Relaxed structures: FeCoNi2

In FeCoNi2, every Co atom was replaced by Mn, Rh or Pt. Each began in the structure of FeCoNi2, and the atoms and the lattice relaxed within its symmetry.

FeCoNi2 (F-43m), spin-polarized, unstable to distortion according to a learned potential, relaxed in PBEsol (Quantum ESPRESSO):
{"group": "F-43m", "cell": {"a": 5.55}, "sites": [["Co", "4c", 0.25, 0.25, 0.25], ["Fe", "4a", 0, 0, 0], ["Ni", "4b", 0, 0, 0.5], ["Ni", "4d", 0.25, 0.25, 0.75]]}

FeRhNi2 (F-43m), held on the lattice of FeCoNi2, spin-polarized, relaxed in PBEsol (Quantum ESPRESSO):
{"group": "F-43m", "cell": {"a": 5.55}, "sites": [["Fe", "4a", 0, 0, 0], ["Ni", "4b", 0, 0, 0.5], ["Ni", "4d", 0.25, 0.25, 0.75], ["Rh", "4c", 0.25, 0.25, 0.25]]}
